Relaxed structures: Ca2Ta2O7

In Ca2Ta2O7, every Ca atom was replaced by Mg or Cd. Each began in the structure of Ca2Ta2O7, and the atoms and the lattice relaxed within its symmetry.

Ca2Ta2O7 (Fd-3m), relaxed in MS1 (VASP):
{"group": "Fd-3m", "origin": 2, "cell": {"a": 10.481}, "sites": [["Ca", "16c", 0, 0, 0], ["O", "8a", 0.125, 0.125, 0.125], ["O", "48f", 0.0666, 0.375, 0.875], ["Ta", "16d", 0, 0, 0.5]]}

Mg2Ta2O7 (Fd-3m), unstable to distortion according to a learned potential, relaxed in MS1 (VASP):
{"group": "Fd-3m", "origin": 2, "cell": {"a": 10.212}, "sites": [["Mg", "16c", 0, 0, 0], ["O", "8a", 0.125, 0.125, 0.125], ["O", "48f", 0.0742, 0.375, 0.875], ["Ta", "16d", 0, 0, 0.5]]}

Mg2Ta2O7 (Fd-3m), unstable to distortion according to a learned potential, relaxed in r2SCAN+D3(BJ)-ATM (our DFT code):
{"group": "Fd-3m", "origin": 2, "cell": {"a": 10.163}, "sites": [["Mg", "16c", 0, 0, 0], ["O", "8a", 0.125, 0.125, 0.125], ["O", "48f", 0.0749, 0.375, 0.875], ["Ta", "16d", 0, 0, 0.5]]}

Cd2Ta2O7 (Fd-3m), relaxed in r2SCAN (our DFT code):
{"group": "Fd-3m", "origin": 2, "cell": {"a": 10.391}, "sites": [["Cd", "16c", 0, 0, 0], ["O", "8a", 0.125, 0.125, 0.125], ["O", "48f", 0.0679, 0.375, 0.875], ["Ta", "16d", 0, 0, 0.5]]}

Cd2Ta2O7 (Fd-3m), relaxed in PBEsol (our DFT code):
{"group": "Fd-3m", "origin": 2, "cell": {"a": 10.375}, "sites": [["Cd", "16c", 0, 0, 0], ["O", "8a", 0.125, 0.125, 0.125], ["O", "48f", 0.0683, 0.375, 0.875], ["Ta", "16d", 0, 0, 0.5]]}

Cd2Ta2O7 (Fd-3m), relaxed in MS1 (VASP):
{"group": "Fd-3m", "origin": 2, "cell": {"a": 10.448}, "sites": [["Cd", "16c", 0, 0, 0], ["O", "8a", 0.125, 0.125, 0.125], ["O", "48f", 0.0667, 0.375, 0.875], ["Ta", "16d", 0, 0, 0.5]]}

Cd2Ta2O7 (Fd-3m), relaxed in r2SCAN+D3(BJ)-ATM (our DFT code):
{"group": "Fd-3m", "origin": 2, "cell": {"a": 10.373}, "sites": [["Cd", "16c", 0, 0, 0], ["O", "8a", 0.125, 0.125, 0.125], ["O", "48f", 0.0683, 0.375, 0.875], ["Ta", "16d", 0, 0, 0.5]]}
